Relaxed structures: In5Al3As8

One point defect at a time was put into In5Al3As8: Al vacancy (site 3 of 3); In vacancy (site 1 of 5); In vacancy (site 5 of 5). The perfect cell has 32 atoms. Its lattice was held, and the atoms relaxed.

In5Al3As8 (Pm), relaxed in PBEsol (our DFT code):
{"group": "Pm", "cell": {"a": 7.253, "b": 4.193, "c": 13.896, "beta": 100.05}, "sites": [["Al", "1a", 0.0615, 0, 0.1902], ["Al", "1a", 0.5643, 0, 0.6853], ["Al", "1a", 0.8125, 0, 0.4377], ["As", "1a", 0.0019, 0, 0.0094], ["As", "1a", 0.2619, 0, 0.7446], ["As", "1a", 0.5159, 0, 0.504], ["As", "1a", 0.7667, 0, 0.258], ["As", "1b", 0.2347, 0.5, 0.2452], ["As", "1b", 0.5013, 0.5, 0.0025], ["As", "1b", 0.7346, 0.5, 0.7444], ["As", "1b", 0.9829, 0.5, 0.4922], ["In", "1a", 0.3109, 0, 0.9367], ["In", "1b", 0.0586, 0.5, 0.6831], ["In", "1b", 0.3128, 0.5, 0.4375], ["In", "1b", 0.5661, 0.5, 0.1925], ["In", "1b", 0.8134, 0.5, 0.9367]]}

In5Al3As8 (Pm), relaxed in LDA (CP2K):
{"group": "Pm", "cell": {"a": 7.204, "b": 4.165, "c": 13.799, "beta": 100.06}, "sites": [["Al", "1a", 0.0615, 0, 0.1903], ["Al", "1a", 0.5643, 0, 0.6853], ["Al", "1a", 0.8125, 0, 0.4377], ["As", "1a", 0.0019, 0, 0.0096], ["As", "1a", 0.2621, 0, 0.7445], ["As", "1a", 0.5163, 0, 0.5041], ["As", "1a", 0.767, 0, 0.2581], ["As", "1b", 0.2344, 0.5, 0.2451], ["As", "1b", 0.5015, 0.5, 0.0025], ["As", "1b", 0.7343, 0.5, 0.7442], ["As", "1b", 0.9825, 0.5, 0.492], ["In", "1a", 0.3108, 0, 0.9367], ["In", "1b", 0.0586, 0.5, 0.6831], ["In", "1b", 0.3127, 0.5, 0.4376], ["In", "1b", 0.566, 0.5, 0.1926], ["In", "1b", 0.8135, 0.5, 0.9366]]}

A neutral Al vacancy (site 3 of 3) in In5Al3As8 (Pm), 32-atom cell, relaxed in PBEsol (our DFT code):
31
Lattice="7.253 4.1932 -0.0017 7.253 -4.1932 -0.0017 -4.8321 0 -13.6822" pbc="T T T"
In 3.542 -2.21 -12.863
In -0.002 0 -12.85
In 7.356 0 -12.857
In 3.542 2.21 -12.863
As 3.711 -2.113 -10.206
As -0.104 0 -10.2
As 7.149 0 -10.209
As 3.711 2.113 -10.206
Al 4.802 0 -9.384
In 1.218 -2.097 -9.329
Al -2.435 0 -9.347
In 1.218 2.097 -9.329
As 4.75 0 -6.878
As 12.016 0 -6.862
As 1.324 -2.092 -6.711
As 1.324 2.092 -6.711
Al 9.691 0 -5.961
In 6.061 -2.092 -5.883
Al 2.44 0 -5.909
In 6.061 2.092 -5.883
As 2.109 0 -3.453
As 9.611 0 -3.491
As 6.247 -2.193 -3.259
As 6.247 2.193 -3.259
In 3.658 -2.02 -2.696
In 3.658 2.02 -2.696
Al 7.257 0 -2.629
As -0.035 0 -0.506
As 10.841 -2.078 -0.065
As 7.285 0 -0.123
As 10.841 2.078 -0.065

A neutral Al vacancy (site 3 of 3) in In5Al3As8 (Pm), 32-atom cell, relaxed in LDA (CP2K):
31
Lattice="7.2038 4.1647 -0.0022 7.2038 -4.1647 -0.0022 -4.7984 0 -13.5857" pbc="T T T"
In 3.514 -2.2 -12.779
In -0.001 0 -12.758
In 7.308 0 -12.778
In 3.514 2.2 -12.779
As 3.689 -2.1 -10.135
As -0.104 0 -10.125
As 7.101 0 -10.144
As 3.689 2.1 -10.135
In 1.211 -2.084 -9.264
Al -2.418 0 -9.279
Al 4.771 0 -9.321
In 1.211 2.084 -9.264
As 4.714 0 -6.829
As 11.933 0 -6.813
As 1.318 -2.078 -6.66
As 1.318 2.078 -6.66
Al 2.42 0 -5.86
Al 9.626 0 -5.916
In 6.022 -2.078 -5.838
In 6.022 2.078 -5.838
As 9.548 0 -3.466
As 2.08 0 -3.422
As 6.213 -2.181 -3.226
As 6.213 2.181 -3.226
In 3.636 -2.003 -2.678
In 3.636 2.003 -2.678
Al 7.212 0 -2.605
As -0.039 0 -0.534
As 10.766 -2.066 -0.066
As 7.236 0 -0.122
As 10.766 2.066 -0.066

A neutral In vacancy (site 1 of 5) in In5Al3As8 (Pm), 32-atom cell, relaxed in PBEsol (our DFT code):
31
Lattice="7.253 4.1932 -0.0017 7.253 -4.1932 -0.0017 -4.8321 0 -13.6822" pbc="T T T"
As -1.001 -1.744 -13.533
As -1.001 1.744 -13.533
In 3.688 -2.045 -12.882
In 7.173 0 -12.894
In 3.688 2.045 -12.882
As -0.201 0 -10.517
As 3.675 -2.093 -10.217
As 7.128 0 -10.227
As 3.675 2.093 -10.217
In 1.138 -2.008 -9.445
Al -2.441 0 -9.435
Al 4.785 0 -9.408
In 1.138 2.008 -9.445
As 4.726 0 -6.908
As 11.982 0 -6.925
As 1.294 -2.087 -6.77
As 1.294 2.087 -6.77
In 6.026 -2.099 -5.98
Al 2.419 0 -5.993
Al 9.672 0 -5.985
In 6.026 2.099 -5.98
As 2.355 0 -3.505
As 9.635 0 -3.457
As 6.163 -2.087 -3.34
As 6.163 2.087 -3.34
Al 0.039 0 -2.588
In 3.653 -2.068 -2.478
Al 7.305 0 -2.529
In 3.653 2.068 -2.478
As 0.013 0 -0.106
As 7.06 0 -0.059

A neutral In vacancy (site 1 of 5) in In5Al3As8 (Pm), 32-atom cell, relaxed in LDA (CP2K):
31
Lattice="7.2038 4.1647 -0.0022 7.2038 -4.1647 -0.0022 -4.7984 0 -13.5857" pbc="T T T"
As -0.984 -1.72 -13.431
As -0.984 1.72 -13.431
In 3.666 -2.028 -12.793
In 7.126 0 -12.802
In 3.666 2.028 -12.793
As -0.201 0 -10.463
As 7.08 0 -10.154
As 3.654 -2.078 -10.145
As 3.654 2.078 -10.145
In 1.132 -1.991 -9.382
Al -2.419 0 -9.374
In 1.132 1.991 -9.382
Al 4.755 0 -9.341
As 4.691 0 -6.861
As 11.899 0 -6.882
As 1.287 -2.071 -6.725
As 1.287 2.071 -6.725
In 5.985 -2.085 -5.938
Al 2.403 0 -5.949
Al 9.605 0 -5.944
In 5.985 2.085 -5.938
As 2.337 0 -3.481
As 9.564 0 -3.432
As 6.122 -2.073 -3.315
As 6.122 2.073 -3.315
Al 0.038 0 -2.57
In 3.628 -2.054 -2.456
Al 7.252 0 -2.506
In 3.628 2.054 -2.456
As 0.016 0 -0.107
As 6.995 0 -0.055

A neutral In vacancy (site 5 of 5) in In5Al3As8 (Pm), 32-atom cell, relaxed in PBEsol (our DFT code):
31
Lattice="7.253 4.1932 -0.0017 7.253 -4.1932 -0.0017 -4.8321 0 -13.6822" pbc="T T T"
In 0.016 -0.131 -12.927
In 7.269 0.131 -12.928
In 3.893 2.097 -12.94
In 3.708 -2.097 -12.81
As -0.103 -0.014 -10.256
As 7.15 0.014 -10.258
As 3.731 -2.097 -10.163
As 3.781 2.097 -10.242
In 1.241 2.097 -9.381
In 1.22 -2.097 -9.341
Al -2.421 0 -9.346
Al 4.832 0 -9.347
As 4.674 0.008 -6.852
As 11.927 -0.008 -6.854
As 1.261 -2.097 -6.72
As 8.456 -2.097 -6.7
Al 2.354 -0.003 -5.905
Al 9.607 0.003 -5.907
In 6.001 2.097 -5.918
In 5.908 -2.097 -5.811
As 2.342 -0.181 -3.428
As 9.595 0.181 -3.43
As 6.071 2.097 -3.285
As 6.008 -2.097 -3.123
In 3.484 2.097 -2.664
Al 0.017 -0.009 -2.57
Al 7.27 0.009 -2.572
As 3.803 -2.097 -0.737
As 0.092 -0.026 -0.092
As 7.345 0.026 -0.094
As 3.709 2.097 -0.048

A neutral In vacancy (site 5 of 5) in In5Al3As8 (Pm), 32-atom cell, relaxed in LDA (CP2K):
31
Lattice="7.2038 4.1647 -0.0022 7.2038 -4.1647 -0.0022 -4.7984 0 -13.5857" pbc="T T T"
In 7.208 0.139 -12.85
In 0.004 -0.139 -12.848
In 3.857 2.082 -12.849
In 3.675 -2.082 -12.72
As -0.106 -0.017 -10.188
As 7.098 0.017 -10.19
As 3.755 2.082 -10.167
As 3.707 -2.082 -10.089
In 1.21 -2.082 -9.273
Al -2.406 -0.001 -9.279
Al 4.798 0.001 -9.281
In 1.228 2.082 -9.316
As 4.645 0.007 -6.803
As 11.849 -0.007 -6.805
As 1.261 -2.082 -6.666
As 8.409 -2.082 -6.644
Al 2.347 -0.005 -5.852
Al 9.551 0.005 -5.854
In 5.965 2.082 -5.874
In 5.875 -2.082 -5.767
As 2.341 -0.19 -3.389
As 9.545 0.19 -3.392
As 6.043 2.082 -3.257
As 5.953 -2.082 -3.092
Al 0.025 -0.001 -2.557
Al 7.228 0.001 -2.559
In 3.47 2.082 -2.646
As 3.762 -2.082 -0.783
As 0.084 -0.024 -0.097
As 7.288 0.024 -0.099
As 3.678 2.082 -0.046
